Computed properties of AgCuAl (Fmmm)

This crystal was built from RuCuAl (Fmmm; itself made from Al2Cu by substitution) by replacing Ru by Ag.

Method
The geometry is from r2SCAN (our DFT code, 500 eV cutoff) under symmetry constraints. Values from the hybrid HSE06 (our DFT code) follow a separate relaxation.

Computing times, on virtual CPUs of a shared AMD EPYC server
Method | k-points | One run
r2SCAN (our DFT code) | 10×10×10 | 87 s on 1 CPU
r2SCAN+rVV10 (our DFT code) | 10×10×10 | 52 s on 1 CPU
HSEsol (our DFT code) | 8×8×8 | 71 s on 6 CPUs
HSE06 (our DFT code) | 8×8×8 | 80 s on 6 CPUs
One run is the wall time to compute the 6-atom cell from scratch, at fixed geometry with those k-points, plus any analysis of its bands, orbitals and charges, which differs between methods.

A machine-learned potential finds that this structure, once disturbed, distorts and gains at least 47 meV per atom. The plasma energy is the unscreened one, from the bands' slopes on the Fermi surface, which was sampled on a fine grid of its own, and not on the k-mesh. It is not the plasmon's energy, which is shifted by transitions between bands. Among metals that have been measured, Drude fits to optical data mostly come within 10% of such values for simple and noble metals. They are up to about 40% lower for transition metals and their compounds, and lower still for strongly correlated ones. The mean over directions is a root mean square. The product ρλ of resistivity and mean free path follows from the Fermi surface alone, which was sampled on a fine grid of its own, and not on the k-mesh. It assumes one mean free path λ for all electrons, and gives neither ρ nor λ by itself. The smaller it is, the less resistivity a thin film's or wire's surfaces add. As a guide to real films it is rough: among metals that have been measured, fits to resistivity against thickness match it for some, and are larger for most, at times tenfold. The mean over directions is a harmonic one. HSE06 tends to make a metal's bands too wide and its moments too large, so a GGA is often nearer to measurement.

Structure
{"space_group": "Fmmm (No. 69)", "abc_angstrom": [5.023, 8.043, 9.13], "angles": [90, 90, 90], "sites": [["Al", "8i", 0, 0, 0.1632], ["Cu", "8f", 0.25, 0.25, 0.25], ["Ag", "8h", 0, 0.3274, 0]]}

Properties
Property | r2SCAN | HSE06
Formation energy (eV/atom) | 0.015 | −0.003
Volume per atom (Å³) | 15.37 | 15.80
Drude plasma energy (mean over directions), in eV | 7.18 | n/a
Resistivity times mean free path, ρλ (mean over directions), in 10⁻¹⁶ Ω m² | 10.0 | n/a

It has no band gap in r2SCAN. It has none in HSEsol or HSE06 either. Local-orbital BLYP in the program SIESTA has no result, as it relaxes the crystal to another structure.

Stability
At 0 K, PBEsol in our DFT code finds it unstable against strain, though HSE06 finds no imaginary vibration at the zone centre.